Relaxed structures: HfTiB4

Films of HfTiB4 with (100) faces were cut to different thicknesses. Each has the bulk's composition, and bare surfaces. The in-plane lattice was held at the bulk's, and all atoms relaxed.

The (100) surface of HfTiB4 (I-4m2), 4.8 Å film, relaxed in r2SCAN:
18
Lattice="10.747 0 0 0 3.2045 0 0 0 16.1833" pbc="T T F"
Hf 5.312 1.602 6.422
B 1.843 0 6.537
B 0.893 1.602 6.529
B 3.548 0 6.621
Ti 8.141 0 6.572
B 9.824 1.602 6.573
Hf 0 0 8.092
B 4.476 0 8.092
B 6.27 0 8.092
Ti 2.699 1.602 8.092
B 7.178 1.602 8.092
B 8.918 1.602 8.092
B 1.843 0 9.647
B 3.548 0 9.563
Ti 8.141 0 9.611
B 9.824 1.602 9.611
B 0.893 1.602 9.655
Hf 5.312 1.602 9.762

The (100) surface of HfTiB4 (I-4m2), 4.8 Å film, relaxed in PBEsol:
18
Lattice="10.7129 0 0 0 3.1852 0 0 0 16.1833" pbc="T T F"
Hf 5.302 1.593 6.431
B 0.895 1.593 6.543
B 1.835 0 6.551
B 3.539 0 6.63
Ti 8.106 0 6.585
B 9.789 1.593 6.577
Hf 0 0 8.092
B 4.47 0 8.092
B 6.256 0 8.092
Ti 2.69 1.593 8.092
B 7.147 1.593 8.092
B 8.884 1.593 8.092
B 1.835 0 9.632
B 3.539 0 9.553
Ti 8.106 0 9.598
B 0.895 1.593 9.64
B 9.789 1.593 9.606
Hf 5.302 1.593 9.752

The (100) surface of HfTiB4 (I-4m2), 6.4 Å film, relaxed in r2SCAN:
24
Lattice="10.747 0 0 0 3.2045 0 0 0 17.7749" pbc="T T F"
Hf 5.263 1.602 6.381
B 1.839 0 6.529
B 0.92 1.602 6.53
B 3.533 0 6.628
Ti 8.173 0 6.552
B 9.836 1.602 6.575
B 6.272 0 8.001
B 7.191 1.602 8.014
Hf 0.02 0 8.059
B 4.464 0 8.073
Ti 2.671 1.602 8.104
B 8.926 1.602 8.086
B 3.552 0 9.689
Ti 8.045 0 9.671
Hf 5.393 1.602 9.715
B 9.838 1.602 9.702
B 1.817 0 9.761
B 0.898 1.602 9.774
B 8.906 1.602 11.147
B 4.463 0 11.2
B 6.294 0 11.245
Ti 2.8 1.602 11.222
B 7.212 1.602 11.246
Hf 10.637 0 11.394

The (100) surface of HfTiB4 (I-4m2), 6.4 Å film, relaxed in PBEsol:
24
Lattice="10.7129 0 0 0 3.1852 0 0 0 17.7749" pbc="T T F"
Hf 5.257 1.593 6.399
B 1.829 0 6.547
B 0.918 1.593 6.546
B 3.524 0 6.64
Ti 8.136 0 6.572
B 9.804 1.593 6.583
B 6.257 0 8.012
B 7.164 1.593 8.023
Hf 0.019 0 8.067
B 4.452 0 8.079
Ti 2.663 1.593 8.109
B 8.897 1.593 8.089
B 3.541 0 9.686
Ti 8.02 0 9.666
Hf 5.376 1.593 9.708
B 9.809 1.593 9.696
B 1.807 0 9.752
B 0.9 1.593 9.763
B 8.881 1.593 11.135
B 4.448 0 11.192
B 6.275 0 11.229
Ti 2.78 1.593 11.203
B 7.186 1.593 11.228
Hf 10.613 0 11.376

The (100) surface of HfTiB4 (I-4m2), 8.0 Å film, relaxed in r2SCAN:
30
Lattice="10.747 0 0 0 3.2045 0 0 0 19.3666" pbc="T T F"
Hf 5.286 1.602 6.385
B 1.842 0 6.508
B 0.931 1.602 6.511
B 3.546 0 6.633
Ti 8.153 0 6.566
B 9.811 1.602 6.571
Hf 0.002 0 8.028
B 6.274 0 8.003
B 7.185 1.602 8.012
B 4.469 0 8.083
Ti 2.693 1.602 8.074
B 8.919 1.602 8.103
B 1.836 0 9.683
B 3.563 0 9.683
Ti 8.025 0 9.683
B 0.913 1.602 9.683
Hf 5.399 1.602 9.683
B 9.813 1.602 9.683
Hf 0.002 0 11.339
B 4.469 0 11.284
Ti 2.693 1.602 11.293
B 8.919 1.602 11.263
B 6.274 0 11.363
B 7.185 1.602 11.354
B 3.546 0 12.733
Ti 8.153 0 12.801
B 9.811 1.602 12.796
B 1.842 0 12.859
B 0.931 1.602 12.856
Hf 5.286 1.602 12.981

The (100) surface of HfTiB4 (I-4m2), 8.0 Å film, relaxed in PBEsol:
30
Lattice="10.7129 0 0 0 3.1852 0 0 0 19.3666" pbc="T T F"
Hf 5.277 1.593 6.407
B 1.832 0 6.534
B 0.931 1.593 6.533
Ti 8.117 0 6.588
B 9.779 1.593 6.587
B 3.537 0 6.652
Hf 0 0 8.042
B 6.26 0 8.017
B 7.156 1.593 8.025
B 4.458 0 8.094
Ti 2.688 1.593 8.089
B 8.888 1.593 8.11
B 1.827 0 9.683
B 3.555 0 9.683
Ti 8 0 9.683
B 0.913 1.593 9.683
Hf 5.382 1.593 9.683
B 9.78 1.593 9.683
Hf 0 0 11.324
B 4.458 0 11.273
B 6.26 0 11.349
Ti 2.688 1.593 11.277
B 7.156 1.593 11.342
B 8.888 1.593 11.256
B 3.537 0 12.714
B 1.832 0 12.833
Ti 8.117 0 12.778
B 0.931 1.593 12.833
B 9.779 1.593 12.779
Hf 5.277 1.593 12.959

The (100) surface of HfTiB4 (I-4m2), 9.5 Å film, relaxed in r2SCAN:
36
Lattice="10.747 0 0 0 3.2045 0 0 0 20.9582" pbc="T T F"
Hf 5.272 1.602 6.377
B 1.841 0 6.498
B 0.931 1.602 6.499
B 3.538 0 6.625
Ti 8.165 0 6.568
B 9.817 1.602 6.566
Hf 0.013 0 8.023
B 6.272 0 7.984
B 7.187 1.602 7.996
B 4.462 0 8.072
Ti 2.685 1.602 8.081
B 8.922 1.602 8.096
B 1.831 0 9.68
B 3.556 0 9.696
Ti 8.043 0 9.658
B 0.919 1.602 9.677
Hf 5.386 1.602 9.66
B 9.823 1.602 9.692
Hf 0.012 0 11.298
B 4.45 0 11.266
B 6.292 0 11.281
Ti 2.67 1.602 11.3
B 7.205 1.602 11.278
B 8.929 1.602 11.262
B 3.549 0 12.862
Ti 8.059 0 12.877
Hf 5.387 1.602 12.936
B 9.835 1.602 12.886
B 1.813 0 12.962
B 0.898 1.602 12.975
B 8.911 1.602 14.333
B 4.443 0 14.392
Ti 2.791 1.602 14.39
B 6.305 0 14.459
B 7.214 1.602 14.46
Hf 10.645 0 14.581

The (100) surface of HfTiB4 (I-4m2), 9.5 Å film, relaxed in PBEsol:
36
Lattice="10.7129 0 0 0 3.1852 0 0 0 20.9582" pbc="T T F"
Hf 5.263 1.593 6.404
B 1.833 0 6.529
B 0.93 1.593 6.527
B 3.53 0 6.646
Ti 8.128 0 6.596
B 9.785 1.593 6.583
Hf 0.012 0 8.039
B 6.257 0 8.004
B 7.159 1.593 8.017
B 4.449 0 8.088
Ti 2.678 1.593 8.1
B 8.892 1.593 8.108
B 1.822 0 9.684
B 3.547 0 9.699
Ti 8.019 0 9.667
B 0.919 1.593 9.68
Hf 5.369 1.593 9.668
B 9.79 1.593 9.694
Hf 0.012 0 11.29
B 4.434 0 11.264
B 6.275 0 11.278
Ti 2.663 1.593 11.291
B 7.179 1.593 11.274
B 8.903 1.593 11.259
B 1.802 0 12.941
B 3.536 0 12.851
Ti 8.034 0 12.859
Hf 5.369 1.593 12.919
B 9.806 1.593 12.87
B 0.901 1.593 12.954
B 8.886 1.593 14.312
B 4.428 0 14.375
B 6.286 0 14.431
Ti 2.772 1.593 14.362
B 7.189 1.593 14.43
Hf 10.62 0 14.555
